Crystal record: K6H2ClF3 (Cm)

K6H2ClF3 was modelled from Na3HF2 (P-3m1) by replacing 25% of the F by Cl in an ordered pattern, then replacing Na by K.

How was it computed?
Our DFT code relaxed the cell in HSE06, with our DFT code's soft PAW datasets, plane waves to 420 eV, Gaussian smearing of 0.02 eV, and energies, forces and stresses corrected to twice the k-points along each axis by r2SCAN's change. That geometry also served for the hybrid DD-r2SCANH+SOC (our DFT code). A copy was also relaxed with r2SCAN (our DFT code).

Computing times, on virtual CPUs of a shared AMD EPYC server
Method | k-points | One run
HSE06 (our DFT code) | 4×3×4 | 88 s on 2 CPUs
r2SCAN (our DFT code) | 7×4×7 | 2.4 min on 1 CPU
r2SCAN-L (VASP) | 7×4×7 | not given
r2SCAN+D3(BJ) (our DFT code) | 7×4×7 | 70 s on 1 CPU
DD-r2SCANH+SOC (our DFT code) | 4×2×4 | 8.8 min on 6 CPUs
One run is the wall time to compute the 12-atom cell from scratch, at fixed geometry with those k-points, plus any analysis of its bands, orbitals and charges, which differs between methods. One run of DD-r2SCANH+SOC (our DFT code) leaves out the run for its permittivity. Semilocal runs correct the energies, forces and stresses of HSE06 (our DFT code) for a coarse k-mesh, and a single run's time leaves them out.

DD-r2SCANH is a dielectric-dependent global hybrid on r2SCAN, whose share of exact exchange is 1/ε∞. By the cell's electronic permittivity in r2SCAN, 1/ε∞ is 45.7%. The HSE06 k-mesh is coarse, which can put its gap about 0.05 eV off.

Where are the atoms?
The crystal is monoclinic (Cm). Its primitive cell in extended XYZ format, in Å:
12
Lattice="-1.9893 3.4456 0 -6.0198 -3.4755 -0.014 4.0216 0.0248 9.7589" pbc="T T T"
H -0.028 -0.016 4.827
H -3.968 0.006 4.733
Cl 0.025 2.312 8.172
F -1.992 -1.15 8.179
F -4.039 -2.332 1.683
F -1.949 1.172 1.643
K -5.895 -3.404 0.079
K -4.142 -0.094 0.241
K -0.037 2.276 3.221
K -1.946 -1.124 3.078
K -3.863 -2.23 6.323
K -2.128 1.069 6.524

What does the calculation predict?
Property | HSE06 | r2SCAN | DD-r2SCANH+SOC
Band gap (eV) | 4.59 | 3.98 | 6.91
Formation energy (eV/atom) | −1.787 | −1.901 | n/a
Volume per atom (Å³) | 22.47 | 21.91 | n/a
Bulk modulus (GPa) | 21 | 22 | n/a
Harmonic-mean electron mass (m_e) | n/a | 0.546 | n/a

In HSE06 the gap is indirect.

What is known of its stability?
At 0 K, PBEsol in our DFT code finds no imaginary vibration at the zone centre.